Relaxed structures: GaNbO4

Biaxial strain was applied to GaNbO4 in the (001) plane. Positive strain is tensile. The atoms and the rest of the lattice relaxed, so that the only stress is the imposed one.

GaNbO4 (C2/m), +1.5% biaxial strain in the (001) plane, relaxed in r2SCAN (VASP):
{"group": "C2/m", "cell": {"a": 12.701, "b": 3.853, "c": 6.573, "beta": 108.13}, "sites": [["Ga", "4i", 0.1989, 0, 0.3171], ["Nb", "4i", 0.1031, 0, 0.7287], ["O", "4i", 0.0534, 0, 0.3622], ["O", "4i", 0.1366, 0.5, 0.701], ["O", "4i", 0.1397, 0, 0.0156], ["O", "4i", 0.2427, 0.5, 0.356]]}

GaNbO4 (C2/m), +1.5% biaxial strain in the (001) plane, relaxed in PBEsol (Quantum ESPRESSO):
{"group": "C2/m", "cell": {"a": 12.719, "b": 3.849, "c": 6.553, "beta": 108.17}, "sites": [["Ga", "4i", 0.1986, 0, 0.3166], ["Nb", "4i", 0.103, 0, 0.7265], ["O", "4i", 0.0532, 0, 0.363], ["O", "4i", 0.1362, 0.5, 0.7004], ["O", "4i", 0.1394, 0, 0.0148], ["O", "4i", 0.2431, 0.5, 0.3559]]}

GaNbO4 (C2/m), +3% biaxial strain in the (001) plane, relaxed in r2SCAN (VASP):
{"group": "C2/m", "cell": {"a": 12.889, "b": 3.91, "c": 6.521, "beta": 108.39}, "sites": [["Ga", "4i", 0.2006, 0, 0.3182], ["Nb", "4i", 0.1027, 0, 0.7256], ["O", "4i", 0.0523, 0, 0.3597], ["O", "4i", 0.1358, 0.5, 0.7], ["O", "4i", 0.1413, 0, 0.0158], ["O", "4i", 0.2443, 0.5, 0.3574]]}

GaNbO4 (C2/m), +3% biaxial strain in the (001) plane, relaxed in PBEsol (Quantum ESPRESSO):
{"group": "C2/m", "cell": {"a": 12.907, "b": 3.906, "c": 6.497, "beta": 108.37}, "sites": [["Ga", "4i", 0.2008, 0, 0.3177], ["Nb", "4i", 0.1024, 0, 0.7233], ["O", "4i", 0.0522, 0, 0.3602], ["O", "4i", 0.1351, 0.5, 0.6991], ["O", "4i", 0.1412, 0, 0.0152], ["O", "4i", 0.2449, 0.5, 0.3574]]}

GaNbO4 (C2/m), +4.5% biaxial strain in the (001) plane, relaxed in r2SCAN (VASP):
{"group": "C2/m", "cell": {"a": 13.077, "b": 3.967, "c": 6.463, "beta": 108.54}, "sites": [["Ga", "4i", 0.2048, 0, 0.3188], ["Nb", "4i", 0.1016, 0, 0.7224], ["O", "4i", 0.051, 0, 0.3575], ["O", "4i", 0.1351, 0.5, 0.6987], ["O", "4i", 0.1427, 0, 0.0163], ["O", "4i", 0.2465, 0.5, 0.359]]}

GaNbO4 (C2/m), +4.5% biaxial strain in the (001) plane, relaxed in PBEsol (Quantum ESPRESSO):
{"group": "C2/m", "cell": {"a": 13.096, "b": 3.962, "c": 6.438, "beta": 108.49}, "sites": [["Ga", "4i", 0.2057, 0, 0.3179], ["Nb", "4i", 0.1013, 0, 0.7198], ["O", "4i", 0.0507, 0, 0.3576], ["O", "4i", 0.1343, 0.5, 0.6977], ["O", "4i", 0.1427, 0, 0.0156], ["O", "4i", 0.2473, 0.5, 0.3594]]}

GaNbO4 (C2/m), +4.5% biaxial strain in the (001) plane, other dimensions held, relaxed in r2SCAN (VASP):
{"group": "C2/m", "cell": {"a": 13.076, "b": 3.967, "c": 6.661, "beta": 108.67}, "sites": [["Ga", "4i", 0.2024, 0, 0.3174], ["Nb", "4i", 0.1026, 0, 0.7271], ["O", "4i", 0.0504, 0, 0.3586], ["O", "4i", 0.1366, 0.5, 0.7018], ["O", "4i", 0.1422, 0, 0.014], ["O", "4i", 0.2466, 0.5, 0.3615]]}

GaNbO4 (C2/m), +4.5% biaxial strain in the (001) plane, other dimensions held, relaxed in PBEsol (Quantum ESPRESSO):
{"group": "C2/m", "cell": {"a": 13.095, "b": 3.962, "c": 6.642, "beta": 108.7}, "sites": [["Ga", "4i", 0.2025, 0, 0.3164], ["Nb", "4i", 0.1025, 0, 0.7245], ["O", "4i", 0.0502, 0, 0.36], ["O", "4i", 0.1361, 0.5, 0.7012], ["O", "4i", 0.1419, 0, 0.0129], ["O", "4i", 0.2473, 0.5, 0.3617]]}
